Relaxed structures: In2Ga2SSe3

One point defect at a time was put into In2Ga2SSe3: Ga vacancy (site 2 of 2); Se vacancy (site 3 of 3); Ga-on-In antisite (next to 1 Ga and 3 S). The perfect cell has 32 atoms. Its lattice was held, and the atoms relaxed.

In2Ga2SSe3 (P3m1), relaxed in PBE+D3(BJ) (GPAW):
{"group": "P3m1", "cell": {"a": 3.853, "c": 16.228}, "sites": [["Ga", "1a", 0, 0, 0.8364], ["Ga", "1c", "2/3", "1/3", 0.3293], ["In", "1a", 0, 0, 0.6753], ["In", "1c", "2/3", "1/3", 0.1678], ["S", "1a", 0, 0, 0.0938], ["Se", "1a", 0, 0, 0.4003], ["Se", "1c", "2/3", "1/3", 0.5899], ["Se", "1c", "2/3", "1/3", 0.9072]]}

A neutral Ga vacancy (site 2 of 2) in In2Ga2SSe3 (P3m1), 32-atom cell, relaxed in PBE+D3(BJ) (GPAW):
{"group": "P3m1", "cell": {"a": 7.706, "c": 16.228}, "sites": [["Ga", "1b", "1/3", "2/3", 0.3271], ["Ga", "3d", 0.0036, 0.5018, 0.8344], ["Ga", "3d", 0.3327, 0.1663, 0.3268], ["In", "1a", 0, 0, 0.7466], ["In", "1b", "1/3", "2/3", 0.1646], ["In", "3d", 0.0107, 0.5054, 0.6723], ["In", "3d", 0.3326, 0.1663, 0.1644], ["S", "1a", 0, 0, 0.0897], ["S", "3d", 0.5002, 0.0003, 0.0903], ["Se", "1a", 0, 0, 0.3989], ["Se", "1b", "1/3", "2/3", 0.5798], ["Se", "1b", "1/3", "2/3", 0.9077], ["Se", "3d", 0.2896, 0.1448, 0.6169], ["Se", "3d", 0.3038, 0.1519, 0.8796], ["Se", "3d", 0.5004, 0.0008, 0.3982]]}

A neutral Se vacancy (site 3 of 3) in In2Ga2SSe3 (P3m1), 32-atom cell, relaxed in PBE+D3(BJ) (GPAW):
{"group": "P3m1", "cell": {"a": 7.706, "c": 16.228}, "sites": [["Ga", "1a", 0, 0, 0.3291], ["Ga", "1c", "2/3", "1/3", 0.84], ["Ga", "3d", 0.0006, 0.5003, 0.3276], ["Ga", "3d", 0.156, 0.312, 0.8395], ["In", "1a", 0, 0, 0.1676], ["In", "1c", "2/3", "1/3", 0.679], ["In", "3d", 0.0006, 0.5003, 0.1658], ["In", "3d", 0.1649, 0.3297, 0.6758], ["S", "1c", "2/3", "1/3", 0.0927], ["S", "3d", 0.1657, 0.3314, 0.092], ["Se", "1a", 0, 0, 0.5873], ["Se", "1c", "2/3", "1/3", 0.3983], ["Se", "3d", 0.0024, 0.5012, 0.9077], ["Se", "3d", 0.1671, 0.3343, 0.3993], ["Se", "3d", 0.5009, 0.0017, 0.5919]]}

A neutral Ga-on-In antisite (next to 1 Ga and 3 S) in In2Ga2SSe3 (P3m1), 32-atom cell, relaxed in PBE+D3(BJ) (GPAW):
{"group": "P3m1", "cell": {"a": 7.706, "c": 16.228}, "sites": [["Ga", "1a", 0, 0, 0.8371], ["Ga", "1b", "1/3", "2/3", 0.1666], ["Ga", "1b", "1/3", "2/3", 0.3203], ["Ga", "3d", 0.0002, 0.5001, 0.8366], ["Ga", "3d", 0.3315, 0.1657, 0.3291], ["In", "1a", 0, 0, 0.6756], ["In", "3d", 0.0001, 0.5001, 0.6754], ["In", "3d", 0.3291, 0.1645, 0.1681], ["S", "1a", 0, 0, 0.0914], ["S", "3d", 0.0156, 0.5078, 0.0995], ["Se", "1a", 0, 0, 0.4015], ["Se", "1b", "1/3", "2/3", 0.59], ["Se", "1b", "1/3", "2/3", 0.9076], ["Se", "3d", 0.0049, 0.5024, 0.3967], ["Se", "3d", 0.3333, 0.1666, 0.5901], ["Se", "3d", 0.334, 0.167, 0.9078]]}
